Relaxed structures: ScOI

In ScOI, every I atom was replaced by Cl or Br. Each began in the structure of ScOI, and the atoms and the lattice relaxed within its symmetry.

ScOI (C2/m), relaxed in r2SCAN+D3(BJ) (our DFT code):
{"group": "C2/m", "cell": {"a": 19.362, "b": 3.851, "c": 7.192, "beta": 93.52}, "sites": [["I", "4i", 0.0838, 0, 0.8436], ["I", "4i", 0.1024, 0.5, 0.351], ["O", "4i", 0.2445, 0.5, 0.1201], ["O", "4i", 0.2447, 0.5, 0.628], ["Sc", "4i", 0.1998, 0, 0.1174], ["Sc", "4i", 0.2013, 0, 0.616]]}

ScOI (C2/m), relaxed in rVV10 (our DFT code):
{"group": "C2/m", "cell": {"a": 19.281, "b": 3.892, "c": 7.268, "beta": 93.41}, "sites": [["I", "4i", 0.0816, 0, 0.8444], ["I", "4i", 0.0995, 0.5, 0.3523], ["O", "4i", 0.2441, 0.5, 0.1201], ["O", "4i", 0.2446, 0.5, 0.628], ["Sc", "4i", 0.1992, 0, 0.1174], ["Sc", "4i", 0.2007, 0, 0.6164]]}

ScOI (C2/m), relaxed in LDA (CP2K):
{"group": "C2/m", "cell": {"a": 19.01, "b": 3.789, "c": 7.09, "beta": 93.79}, "sites": [["I", "4i", 0.0822, 0, 0.8421], ["I", "4i", 0.102, 0.5, 0.3494], ["O", "4i", 0.2446, 0.5, 0.6275], ["O", "4i", 0.2449, 0.5, 0.1206], ["Sc", "4i", 0.1994, 0, 0.1171], ["Sc", "4i", 0.2004, 0, 0.6147]]}

ScOCl (C2/m), unstable to distortion according to a learned potential, relaxed in r2SCAN+D3(BJ) (our DFT code):
{"group": "C2/m", "cell": {"a": 16.72, "b": 3.701, "c": 6.969, "beta": 93.63}, "sites": [["Cl", "4i", 0.0794, 0, 0.8435], ["Cl", "4i", 0.0993, 0.5, 0.3579], ["O", "4i", 0.2416, 0.5, 0.1183], ["O", "4i", 0.2438, 0.5, 0.6293], ["Sc", "4i", 0.1877, 0, 0.1153], ["Sc", "4i", 0.1903, 0, 0.6151]]}

ScOCl (C2/m), unstable to distortion according to a learned potential, relaxed in rVV10 (our DFT code):
{"group": "C2/m", "cell": {"a": 16.648, "b": 3.74, "c": 7.042, "beta": 93.62}, "sites": [["Cl", "4i", 0.0773, 0, 0.8437], ["Cl", "4i", 0.0964, 0.5, 0.3592], ["O", "4i", 0.241, 0.5, 0.1182], ["O", "4i", 0.2436, 0.5, 0.6294], ["Sc", "4i", 0.1867, 0, 0.1151], ["Sc", "4i", 0.1892, 0, 0.6151]]}

ScOCl (C2/m), unstable to distortion according to a learned potential, relaxed in LDA (CP2K):
{"group": "C2/m", "cell": {"a": 16.212, "b": 3.644, "c": 6.868, "beta": 93.94}, "sites": [["Cl", "4i", 0.0756, 0, 0.8413], ["Cl", "4i", 0.0967, 0.5, 0.3556], ["O", "4i", 0.2421, 0.5, 0.1189], ["O", "4i", 0.2436, 0.5, 0.6289], ["Sc", "4i", 0.1861, 0, 0.1147], ["Sc", "4i", 0.1883, 0, 0.6138]]}

ScOBr (C2/m), unstable to distortion according to a learned potential, relaxed in r2SCAN+D3(BJ) (our DFT code):
{"group": "C2/m", "cell": {"a": 17.838, "b": 3.749, "c": 7.05, "beta": 93.51}, "sites": [["Br", "4i", 0.0813, 0, 0.8441], ["Br", "4i", 0.1003, 0.5, 0.3543], ["O", "4i", 0.2431, 0.5, 0.1194], ["O", "4i", 0.2442, 0.5, 0.6285], ["Sc", "4i", 0.193, 0, 0.1164], ["Sc", "4i", 0.195, 0, 0.6158]]}

ScOBr (C2/m), unstable to distortion according to a learned potential, relaxed in rVV10 (our DFT code):
{"group": "C2/m", "cell": {"a": 17.787, "b": 3.789, "c": 7.125, "beta": 93.59}, "sites": [["Br", "4i", 0.0791, 0, 0.8437], ["Br", "4i", 0.0974, 0.5, 0.3544], ["O", "4i", 0.2427, 0.5, 0.1193], ["O", "4i", 0.2441, 0.5, 0.6284], ["Sc", "4i", 0.1923, 0, 0.1161], ["Sc", "4i", 0.1942, 0, 0.6156]]}

ScOBr (C2/m), unstable to distortion according to a learned potential, relaxed in LDA (CP2K):
{"group": "C2/m", "cell": {"a": 17.42, "b": 3.69, "c": 6.949, "beta": 93.79}, "sites": [["Br", "4i", 0.0788, 0, 0.8425], ["Br", "4i", 0.0987, 0.5, 0.3522], ["O", "4i", 0.2436, 0.5, 0.12], ["O", "4i", 0.2441, 0.5, 0.628], ["Sc", "4i", 0.1921, 0, 0.1161], ["Sc", "4i", 0.1936, 0, 0.6143]]}

ScOBr (C2/m), held on the lattice of ScOI, relaxed in r2SCAN+D3(BJ) (our DFT code):
{"group": "C2/m", "cell": {"a": 19.358, "b": 3.852, "c": 7.192, "beta": 93.52}, "sites": [["Br", "4i", 0.0963, 0, 0.8421], ["Br", "4i", 0.1135, 0.5, 0.352], ["O", "4i", 0.243, 0.5, 0.1174], ["O", "4i", 0.2453, 0.5, 0.6299], ["Sc", "4i", 0.1984, 0, 0.1154], ["Sc", "4i", 0.2023, 0, 0.6188]]}

ScOBr (C2/m), held on the lattice of ScOI, relaxed in rVV10 (our DFT code):
{"group": "C2/m", "cell": {"a": 19.281, "b": 3.892, "c": 7.268, "beta": 93.41}, "sites": [["Br", "4i", 0.0939, 0, 0.8428], ["Br", "4i", 0.1104, 0.5, 0.3524], ["O", "4i", 0.2427, 0.5, 0.1175], ["O", "4i", 0.2452, 0.5, 0.6297], ["Sc", "4i", 0.1976, 0, 0.1155], ["Sc", "4i", 0.2015, 0, 0.6192]]}

ScOBr (C2/m), held on the lattice of ScOI, relaxed in LDA (CP2K):
{"group": "C2/m", "cell": {"a": 19.009, "b": 3.789, "c": 7.09, "beta": 93.77}, "sites": [["Br", "4i", 0.0952, 0, 0.8411], ["Br", "4i", 0.1132, 0.5, 0.3511], ["O", "4i", 0.2434, 0.5, 0.118], ["O", "4i", 0.2452, 0.5, 0.6294], ["Sc", "4i", 0.198, 0, 0.1151], ["Sc", "4i", 0.2013, 0, 0.6174]]}
